Relaxed structures: Ta

Films of Ta with (111) faces were cut to different thicknesses. Each has the bulk's composition, and bare surfaces. The in-plane lattice was held at the bulk's, and all atoms relaxed.

The (111) surface of Ta (Im-3m), 5.7 Å film, relaxed in PBEsol (GPAW):
6
Lattice="4.6416 0 0 -2.3208 4.0197 0 0 0 17.7355" pbc="T T F"
Ta 0 2.68 6.795
Ta 2.321 1.34 7.528
Ta 0 0 8.273
Ta 0 2.68 9.463
Ta 2.321 1.34 10.207
Ta 0 0 10.941
